Relaxed structures: InGaAl2Se6

A uniaxial stress strained InGaAl2Se6 along [11-20]. Positive strain is tensile. The atoms and the rest of the lattice relaxed, so that the only stress is the imposed one.

InGaAl2Se6 (R3), relaxed in PBEsol (GPAW):
{"group": "R3", "cell": {"a": 6.541, "c": 17.609}, "sites": [["Al", "3a", 0, 0, 0.1488], ["Al", "3a", 0, 0, 0.6536], ["Ga", "3a", 0, 0, 0.3518], ["In", "3a", 0, 0, 0.8583], ["Se", "9b", 0.0095, 0.6965, 0.7464], ["Se", "9b", 0.0258, 0.3858, 0.9161]]}

InGaAl2Se6 (R3), relaxed in WC (SIESTA):
{"group": "R3", "cell": {"a": 6.598, "c": 17.746}, "sites": [["Al", "3a", 0, 0, 0.1492], ["Al", "3a", 0, 0, 0.6539], ["Ga", "3a", 0, 0, 0.3518], ["In", "3a", 0, 0, 0.8579], ["Se", "9b", 0.0104, 0.6962, 0.7464], ["Se", "9b", 0.0245, 0.3854, 0.916]]}

InGaAl2Se6 (R3), -1% uniaxial strain along [11-20], relaxed in PBEsol (GPAW):
10
Lattice="3.2356 -1.8967 5.8819 -0.0013 3.7929 5.8825 -3.2383 -1.8967 5.8834" pbc="T T T"
Al -0.004 0.006 2.629
Ga -0.006 -0.009 6.206
Se -1.046 -2.066 7.292
Se 2.285 0.116 7.288
Se -1.239 1.951 7.289
Se 1.324 -1.744 10.283
Se -2.157 -0.3 10.286
Se 0.818 2.043 10.282
Al -0.001 0.008 11.538
In 0.005 -0.009 15.144

InGaAl2Se6 (R3), -1% uniaxial strain along [11-20], relaxed in WC (SIESTA):
10
Lattice="3.2639 -1.9113 5.9269 -0.0021 3.8261 5.9291 -3.2676 -1.911 5.929" pbc="T T T"
Al -0.004 0.006 2.658
Ga -0.005 -0.007 6.254
Se -1.063 -2.08 7.347
Se 2.306 0.112 7.344
Se -1.245 1.974 7.345
Se 1.329 -1.751 10.362
Se -2.17 -0.297 10.365
Se 0.823 2.056 10.362
Al -0.002 0.01 11.633
In 0.003 -0.004 15.254

InGaAl2Se6 (R3), +1% uniaxial strain along [11-20], relaxed in PBEsol (GPAW):
10
Lattice="3.3037 -1.881 5.8578 0.0013 3.7617 5.857 -3.301 -1.881 5.8563" pbc="T T T"
Al 0.004 -0.006 2.611
Ga 0.005 0.008 6.184
Se -1.063 -2.05 7.257
Se 2.332 0.114 7.26
Se -1.268 1.934 7.259
Se 1.366 -1.732 10.24
Se -2.197 -0.295 10.237
Se 0.844 2.026 10.241
Al 0.001 -0.008 11.482
In -0.005 0.007 15.085

InGaAl2Se6 (R3), +1% uniaxial strain along [11-20], relaxed in WC (SIESTA):
10
Lattice="3.3336 -1.8985 5.9044 0.0018 3.7934 5.9023 -3.3299 -1.8985 5.9024" pbc="T T T"
Al 0.004 -0.006 2.639
Ga 0.004 0.007 6.233
Se -1.078 -2.068 7.314
Se 2.357 0.107 7.316
Se -1.274 1.955 7.315
Se 1.374 -1.744 10.319
Se -2.209 -0.297 10.317
Se 0.851 2.034 10.319
Al 0.002 -0.01 11.576
In -0.003 0.004 15.197

InGaAl2Se6 (R3), +2% uniaxial strain along [11-20], relaxed in PBEsol (GPAW):
10
Lattice="3.3375 -1.8742 5.8453 0.0026 3.7474 5.8435 -3.3325 -1.8743 5.8424" pbc="T T T"
Al 0.007 -0.011 2.603
Ga 0.01 0.015 6.171
Se -1.071 -2.043 7.239
Se 2.356 0.113 7.245
Se -1.281 1.926 7.244
Se 1.386 -1.727 10.217
Se -2.218 -0.293 10.211
Se 0.856 2.017 10.219
Al 0.003 -0.015 11.453
In -0.01 0.014 15.054

InGaAl2Se6 (R3), +2% uniaxial strain along [11-20], relaxed in PBE (VASP):
10
Lattice="3.3859 -1.8985 5.9359 0.0048 3.7957 5.9327 -3.376 -1.8983 5.9303" pbc="T T T"
Al 0.009 -0.012 2.642
Ga 0.011 0.018 6.268
Se -1.085 -2.073 7.347
Se 2.4 0.112 7.355
Se -1.291 1.958 7.352
Se 1.405 -1.744 10.375
Se -2.243 -0.301 10.368
Se 0.865 2.041 10.378
Al 0.006 -0.017 11.626
In -0.004 0.014 15.282

InGaAl2Se6 (R3), +2% uniaxial strain along [11-20], relaxed in WC (SIESTA):
10
Lattice="3.3684 -1.8927 5.8934 0.0036 3.7787 5.8891 -3.3611 -1.8927 5.8892" pbc="T T T"
Al 0.008 -0.011 2.63
Ga 0.009 0.014 6.222
Se -1.085 -2.062 7.297
Se 2.382 0.105 7.302
Se -1.287 1.946 7.3
Se 1.395 -1.742 10.299
Se -2.23 -0.297 10.293
Se 0.864 2.024 10.298
Al 0.005 -0.019 11.549
In -0.006 0.008 15.168

InGaAl2Se6 (R3), +2% uniaxial strain along [11-20], other dimensions held, relaxed in PBEsol (GPAW):
10
Lattice="3.335 -1.8877 5.8731 0 3.7755 5.8731 -3.335 -1.8877 5.8731" pbc="T T T"
Al 0.004 -0.008 2.617
Ga 0.004 0.012 6.199
Se -1.072 -2.059 7.277
Se 2.354 0.118 7.281
Se -1.284 1.939 7.282
Se 1.38 -1.741 10.269
Se -2.226 -0.295 10.267
Se 0.853 2.036 10.272
Al -0.001 -0.011 11.51
In -0.012 0.011 15.124

InGaAl2Se6 (R3), +2% uniaxial strain along [11-20], other dimensions held, relaxed in WC (SIESTA):
10
Lattice="3.3647 -1.9045 5.9154 0 3.8091 5.9154 -3.3647 -1.9045 5.9154" pbc="T T T"
Al 0.004 -0.008 2.641
Ga 0.004 0.012 6.245
Se -1.088 -2.077 7.329
Se 2.378 0.112 7.332
Se -1.293 1.962 7.333
Se 1.388 -1.752 10.342
Se -2.24 -0.296 10.34
Se 0.859 2.048 10.343
Al -0.001 -0.011 11.596
In -0.011 0.01 15.229
